Relaxed structures: In7AlP6As2

One point defect at a time was put into In7AlP6As2: P vacancy (site 6 of 6); In vacancy (site 6 of 7); Al-on-In antisite (site 7 of 7). The perfect cell has 48 atoms. Its lattice was held, and the atoms relaxed.

In7AlP6As2 (R3m), relaxed in r2SCAN:
{"group": "R3m", "cell": {"a": 4.173, "c": 81.879}, "sites": [["Al", "3a", 0, 0, 0.2499], ["As", "3a", 0, 0, 0.0951], ["As", "3a", 0, 0, 0.7179], ["In", "3a", 0, 0, 0.1273], ["In", "3a", 0, 0, 0.3727], ["In", "3a", 0, 0, 0.5023], ["In", "3a", 0, 0, 0.6227], ["In", "3a", 0, 0, 0.75], ["In", "3a", 0, 0, 0.8772], ["In", "3a", 0, 0, 0.9977], ["P", "3a", 0, 0, 0.221], ["P", "3a", 0, 0, 0.3415], ["P", "3a", 0, 0, 0.471], ["P", "3a", 0, 0, 0.5913], ["P", "3a", 0, 0, 0.846], ["P", "3a", 0, 0, 0.9665]]}

In7AlP6As2 (R3m), relaxed in PBEsol:
{"group": "R3m", "cell": {"a": 4.156, "c": 81.487}, "sites": [["Al", "3a", 0, 0, 0.7501], ["As", "3a", 0, 0, 0.2822], ["As", "3a", 0, 0, 0.9049], ["In", "3a", 0, 0, 0.0023], ["In", "3a", 0, 0, 0.1228], ["In", "3a", 0, 0, 0.2501], ["In", "3a", 0, 0, 0.3774], ["In", "3a", 0, 0, 0.4977], ["In", "3a", 0, 0, 0.6274], ["In", "3a", 0, 0, 0.8727], ["P", "3a", 0, 0, 0.0336], ["P", "3a", 0, 0, 0.154], ["P", "3a", 0, 0, 0.4088], ["P", "3a", 0, 0, 0.5289], ["P", "3a", 0, 0, 0.6586], ["P", "3a", 0, 0, 0.779]]}

A neutral P vacancy (site 6 of 6) in In7AlP6As2 (R3m), 48-atom cell, spin-polarized, relaxed in r2SCAN:
47
Lattice="-6.2591 -3.6137 0 0 -7.2274 0 2.0864 1.2046 27.2929" pbc="T T T"
In -4.077 -7.172 0.037
P -4.146 -7.212 2.617
P -0.031 -7.213 2.586
P -2.089 -3.648 2.586
In -4.183 -4.806 3.487
In -0.001 -4.819 3.487
In -2.081 -1.22 3.487
P -4.18 -4.812 6.083
P 0.008 -4.814 6.084
P -2.084 -1.214 6.083
Al -2.086 -6.023 6.76
Al -4.171 -2.409 6.774
Al 0.001 -2.408 6.774
P -2.086 -6.023 9.14
P -4.171 -2.409 9.151
P 0.002 -2.408 9.151
In -4.172 -7.227 10.031
In 0 -7.224 10.03
In -2.084 -3.615 10.03
P -4.174 -7.228 12.603
P 0 -7.224 12.603
P -2.083 -3.615 12.603
In -4.173 -4.818 13.481
In 0.001 -4.818 13.497
In -2.086 -1.205 13.481
P -4.173 -4.819 16.054
P 0.002 -4.817 16.077
P -2.087 -1.204 16.054
In -2.092 -6.026 16.945
In -4.165 -2.414 16.946
In -0.001 -2.4 16.946
As -2.117 -6.04 19.6
As -4.137 -2.43 19.601
As -0.001 -2.367 19.601
In -4.221 -7.255 20.588
In 0.002 -7.168 20.601
In -2.034 -3.642 20.601
As -4.273 -7.285 23.239
As 0.013 -7.085 23.255
As -1.956 -3.674 23.255
In -2.075 -8.422 24.04
In -4.159 -4.814 24.04
In 0.026 -4.803 24.689
P -2.103 -8.433 26.587
P -4.182 -4.832 26.587
In 1.929 -5.96 27.283
In -0.024 -2.577 27.283

A neutral P vacancy (site 6 of 6) in In7AlP6As2 (R3m), 48-atom cell, spin-polarized, relaxed in PBEsol:
47
Lattice="-6.2343 -3.5994 0 0 -7.1988 0 2.0781 1.1998 27.1623" pbc="T T T"
P -4.127 -7.182 2.571
P -0.031 -7.183 2.563
P -2.08 -3.634 2.563
In -4.166 -4.793 3.454
In 0.006 -4.796 3.453
In -2.077 -1.212 3.454
P -4.165 -4.794 6.042
P 0.008 -4.795 6.042
P -2.078 -1.21 6.042
Al -2.079 -5.999 6.707
Al -4.156 -2.4 6.724
Al 0 -2.399 6.724
P -2.079 -6 9.089
P -4.155 -2.4 9.102
P 0 -2.398 9.102
In -4.157 -7.199 9.974
In -0.002 -7.196 9.974
In -2.076 -3.602 9.974
P -4.158 -7.2 12.538
P -0.001 -7.195 12.538
P -2.075 -3.602 12.538
In -4.157 -4.799 13.41
In 0.001 -4.799 13.429
In -2.078 -1.2 13.41
P -4.156 -4.799 15.974
P 0.001 -4.798 16.002
P -2.078 -1.2 15.974
In -2.086 -6.004 16.862
In -4.147 -2.405 16.864
In 0 -2.389 16.864
As -2.118 -6.022 19.512
As -4.114 -2.424 19.513
As 0 -2.351 19.513
In -4.214 -7.232 20.522
In 0 -7.131 20.525
In -2.019 -3.633 20.525
As -4.305 -7.284 23.162
As 0.005 -7.019 23.165
As -1.92 -3.685 23.165
In -2.074 -8.395 23.926
In -4.151 -4.797 23.926
In 0.007 -4.795 24.731
P -2.085 -8.397 26.462
P -4.158 -4.806 26.462
In 1.929 -5.925 27.143
In -0.011 -2.566 27.143
In -1.94 -5.919 27.154

A neutral In vacancy (site 6 of 7) in In7AlP6As2 (R3m), 48-atom cell, spin-polarized, relaxed in r2SCAN:
47
Lattice="-6.2591 -3.6137 0 0 -7.2274 0 2.0864 1.2046 27.2929" pbc="T T T"
In -4.173 -7.227 0.143
In -2.086 -3.614 0.143
In -0.001 0 0.143
P -4.175 -7.226 2.714
P -2.086 -3.616 2.714
P 0.002 0.001 2.715
In -4.172 -4.818 3.586
In 0 -4.818 3.586
In -2.087 -1.205 3.58
P -4.172 -4.818 6.169
P 0 -4.817 6.169
P -2.087 -1.205 6.166
Al -2.085 -6.024 6.842
Al -4.174 -2.41 6.843
Al 0 -2.407 6.842
P -2.085 -6.024 9.211
P -4.175 -2.41 9.211
P 0 -2.407 9.211
In -4.173 -7.228 10.079
In -2.087 -3.614 10.079
In 0 0 10.093
P -4.173 -7.227 12.636
P -2.086 -3.614 12.636
P 0 0 12.655
In -4.166 -4.822 13.517
In 0 -4.81 13.517
In -2.093 -1.209 13.517
P -4.162 -4.823 16.074
P 0.001 -4.807 16.074
P -2.095 -1.209 16.074
In -2.072 -6.03 16.974
In -4.185 -2.416 16.975
In 0.001 -2.393 16.974
As -1.808 -6.183 19.608
As -4.452 -2.571 19.609
As 0.001 -2.088 19.608
In -4.172 -7.228 20.405
In -2.087 -3.613 20.405
As -0.002 -0.001 22.723
As -4.174 -7.228 23.077
As -2.087 -3.614 23.077
In -0.001 -4.946 23.999
In -4.283 -4.755 23.999
In -1.979 -1.143 24
P -4.177 -4.816 26.572
P 0 -4.823 26.572
P -2.083 -1.202 26.572

A neutral In vacancy (site 6 of 7) in In7AlP6As2 (R3m), 48-atom cell, spin-polarized, relaxed in PBEsol:
47
Lattice="-6.2343 -3.5994 0 0 -7.1988 0 2.0781 1.1998 27.1623" pbc="T T T"
In -4.159 -7.198 0.114
In -2.079 -3.603 0.114
In 0 0 0.115
P -4.159 -7.197 2.68
P -2.078 -3.603 2.68
P 0.002 0.001 2.682
In -2.079 -1.2 3.55
In -4.156 -4.8 3.558
In 0 -4.799 3.558
P -4.155 -4.8 6.136
P 0 -4.798 6.136
P -2.079 -1.2 6.131
Al -2.076 -6.001 6.809
Al -4.157 -2.4 6.81
Al 0 -2.397 6.809
P -2.075 -6.001 9.183
P -4.159 -2.401 9.183
P 0 -2.396 9.183
In -4.156 -7.199 10.052
In -2.078 -3.599 10.052
In 0 0 10.073
P -4.155 -7.198 12.602
P -2.077 -3.599 12.602
P 0.001 0.001 12.631
In -4.146 -4.804 13.491
In 0.001 -4.788 13.491
In -2.087 -1.205 13.491
P -4.131 -4.811 16.041
P 0.003 -4.772 16.041
P -2.098 -1.211 16.041
In -2.049 -6.013 16.943
In -4.181 -2.414 16.944
In 0.002 -2.367 16.943
As -1.673 -6.23 19.575
As -4.56 -2.633 19.574
As 0.002 -1.933 19.575
In -4.155 -7.199 20.221
In -2.078 -3.598 20.221
As -0.004 -0.002 22.547
As -4.158 -7.2 22.913
As -2.081 -3.6 22.913
In -0.002 -4.917 23.838
In -4.259 -4.743 23.838
In -1.981 -1.144 23.84
P -4.165 -4.795 26.408
P -0.001 -4.809 26.408
P -2.072 -1.196 26.409

A neutral Al-on-In antisite (site 7 of 7) in In7AlP6As2 (R3m), 48-atom cell, relaxed in r2SCAN:
48
Lattice="-6.2591 -3.6137 0 0 -7.2274 0 2.0864 1.2046 27.2929" pbc="T T T"
In -4.153 -7.216 0.132
In -0.019 -7.216 0.132
In -2.086 -3.636 0.132
P -4.164 -7.222 2.695
P -0.009 -7.222 2.695
P -2.086 -3.624 2.695
In -4.178 -4.815 3.566
In 0.005 -4.815 3.566
In -2.086 -1.21 3.566
P -4.175 -4.817 6.147
P 0.002 -4.817 6.148
P -2.086 -1.207 6.147
Al -2.086 -6.023 6.815
Al -4.173 -2.409 6.82
Al 0 -2.409 6.82
P -2.087 -6.023 9.183
P -4.172 -2.41 9.187
P 0 -2.409 9.187
In -4.173 -7.228 10.052
In -0.001 -7.226 10.052
In -2.086 -3.615 10.052
P -4.174 -7.228 12.614
P 0 -7.226 12.613
P -2.085 -3.615 12.613
In -4.173 -4.818 13.477
In 0 -4.818 13.486
In -2.086 -1.205 13.477
P -4.173 -4.818 16.039
P -2.086 -1.205 16.039
P 0 -4.818 16.053
In -2.091 -6.025 16.91
In -4.168 -2.412 16.91
In 0 -2.404 16.91
As -2.101 -6.032 19.552
As -4.158 -2.418 19.552
As 0 -2.392 19.552
In -4.192 -7.239 20.53
In 0 -7.205 20.53
In -2.067 -3.625 20.53
As -4.28 -7.289 23.172
As 0 -7.103 23.172
As -1.979 -3.676 23.172
In -4.173 -4.818 24.058
Al 0 -4.818 24.066
In -2.086 -1.205 24.058
P 0 -4.818 26.461
P -4.173 -4.818 26.608
P -2.086 -1.205 26.608

A neutral Al-on-In antisite (site 7 of 7) in In7AlP6As2 (R3m), 48-atom cell, relaxed in PBEsol:
48
Lattice="-6.2343 -3.5994 0 0 -7.1988 0 2.0781 1.1998 27.1623" pbc="T T T"
In -4.138 -7.188 0.138
In -0.018 -7.188 0.138
In -2.078 -3.621 0.138
P -4.148 -7.194 2.688
P -0.009 -7.194 2.688
P -2.078 -3.609 2.688
In -4.161 -4.796 3.552
In 0.005 -4.796 3.552
In -2.078 -1.206 3.552
P -4.158 -4.798 6.121
P 0.002 -4.798 6.121
P -2.078 -1.202 6.121
Al -2.078 -5.999 6.776
Al -4.156 -2.4 6.781
Al 0 -2.399 6.781
P -2.079 -5.999 9.142
P -4.156 -2.4 9.146
P 0 -2.399 9.146
In -4.157 -7.199 10.003
In -0.001 -7.197 10.003
In -2.077 -3.601 10.003
P -4.157 -7.199 12.551
P 0 -7.197 12.551
P -2.076 -3.601 12.551
In -4.156 -4.799 13.407
In 0 -4.799 13.417
In -2.078 -1.2 13.407
P -4.156 -4.799 15.957
P 0 -4.799 15.971
P -2.078 -1.2 15.957
In -2.082 -6.001 16.821
In -4.152 -2.402 16.822
In 0 -2.394 16.822
As -2.094 -6.008 19.453
As -4.141 -2.409 19.453
As 0 -2.381 19.453
In -4.176 -7.21 20.43
In 0 -7.176 20.43
In -2.058 -3.611 20.43
As -4.26 -7.259 23.061
As 0 -7.079 23.061
As -1.974 -3.66 23.061
In -4.156 -4.799 23.948
In -2.078 -1.2 23.948
Al 0 -4.799 23.96
P 0 -4.799 26.349
P -4.156 -4.799 26.487
P -2.078 -1.2 26.487
